Relaxed structures: CsPt2Se3

In CsPt2Se3, every Cs atom was replaced by Na, K or Rb. Each began in the structure of CsPt2Se3, and the atoms and the lattice relaxed within its symmetry.

CsPt2Se3 (R-3m), relaxed in r2SCAN (our DFT code):
{"group": "R-3m", "cell": {"a": 7.444, "c": 21.655}, "sites": [["Cs", "6c", 0, 0, 0.1999], ["Pt", "3a", 0, 0, 0], ["Pt", "9e", 0, 0.5, 0], ["Se", "18h", 0.0083, 0.5041, 0.276]]}

CsPt2Se3 (R-3m), relaxed in PBEsol (our DFT code):
{"group": "R-3m", "cell": {"a": 7.439, "c": 21.061}, "sites": [["Cs", "6c", 0, 0, 0.1997], ["Pt", "3a", 0, 0, 0], ["Pt", "9e", 0, 0.5, 0], ["Se", "18h", 0.0085, 0.5043, 0.2756]]}

NaPt2Se3 (R-3m), relaxed in PBEsol (our DFT code):
{"group": "R-3m", "cell": {"a": 7.398, "c": 17.244}, "sites": [["Na", "6c", 0, 0, 0.2059], ["Pt", "3a", 0, 0, 0], ["Pt", "9e", 0, 0.5, 0], ["Se", "18h", 0.0079, 0.5039, 0.2619]]}

NaPt2Se3 (R-3m), relaxed in LDA (VASP):
{"group": "R-3m", "cell": {"a": 7.361, "c": 16.745}, "sites": [["Na", "6c", 0, 0, 0.2065], ["Pt", "3a", 0, 0, 0], ["Pt", "9e", 0, 0.5, 0], ["Se", "18h", 0.0081, 0.504, 0.2597]]}

KPt2Se3 (R-3m), relaxed in r2SCAN (our DFT code):
{"group": "R-3m", "cell": {"a": 7.421, "c": 19.425}, "sites": [["K", "6c", 0, 0, 0.2007], ["Pt", "3a", 0, 0, 0], ["Pt", "9e", 0, 0.5, 0], ["Se", "18h", 0.008, 0.504, 0.269]]}

KPt2Se3 (R-3m), relaxed in PBEsol (our DFT code):
{"group": "R-3m", "cell": {"a": 7.42, "c": 19.092}, "sites": [["K", "6c", 0, 0, 0.2002], ["Pt", "3a", 0, 0, 0], ["Pt", "9e", 0, 0.5, 0], ["Se", "18h", 0.0085, 0.5042, 0.2693]]}

KPt2Se3 (R-3m), relaxed in LDA (VASP):
{"group": "R-3m", "cell": {"a": 7.381, "c": 18.387}, "sites": [["K", "6c", 0, 0, 0.2005], ["Pt", "3a", 0, 0, 0], ["Pt", "9e", 0, 0.5, 0], ["Se", "18h", 0.0088, 0.5044, 0.2668]]}

RbPt2Se3 (R-3m), relaxed in r2SCAN (our DFT code):
{"group": "R-3m", "cell": {"a": 7.431, "c": 20.438}, "sites": [["Pt", "3a", 0, 0, 0], ["Pt", "9e", 0, 0.5, 0], ["Rb", "6c", 0, 0, 0.2], ["Se", "18h", 0.0081, 0.504, 0.2723]]}

RbPt2Se3 (R-3m), relaxed in LDA (VASP):
{"group": "R-3m", "cell": {"a": 7.387, "c": 19.36}, "sites": [["Pt", "3a", 0, 0, 0], ["Pt", "9e", 0, 0.5, 0], ["Rb", "6c", 0, 0, 0.1998], ["Se", "18h", 0.0087, 0.5044, 0.2703]]}

RbPt2Se3 (R-3m), held on the lattice of CsPt2Se3, relaxed in r2SCAN (our DFT code):
{"group": "R-3m", "cell": {"a": 7.444, "c": 21.659}, "sites": [["Pt", "3a", 0, 0, 0], ["Pt", "9e", 0, 0.5, 0], ["Rb", "6c", 0, 0, 0.2034], ["Se", "18h", 0.0073, 0.5036, 0.2757]]}

RbPt2Se3 (R-3m), held on the lattice of CsPt2Se3, relaxed in PBEsol (our DFT code):
{"group": "R-3m", "cell": {"a": 7.439, "c": 21.06}, "sites": [["Pt", "3a", 0, 0, 0], ["Pt", "9e", 0, 0.5, 0], ["Rb", "6c", 0, 0, 0.2023], ["Se", "18h", 0.0077, 0.5038, 0.2754]]}

RbPt2Se3 (R-3m), held on the lattice of CsPt2Se3, relaxed in LDA (VASP):
{"group": "R-3m", "cell": {"a": 7.395, "c": 20.489}, "sites": [["Pt", "3a", 0, 0, 0], ["Pt", "9e", 0, 0.5, 0], ["Rb", "6c", 0, 0, 0.2014], ["Se", "18h", 0.0077, 0.5039, 0.2736]]}
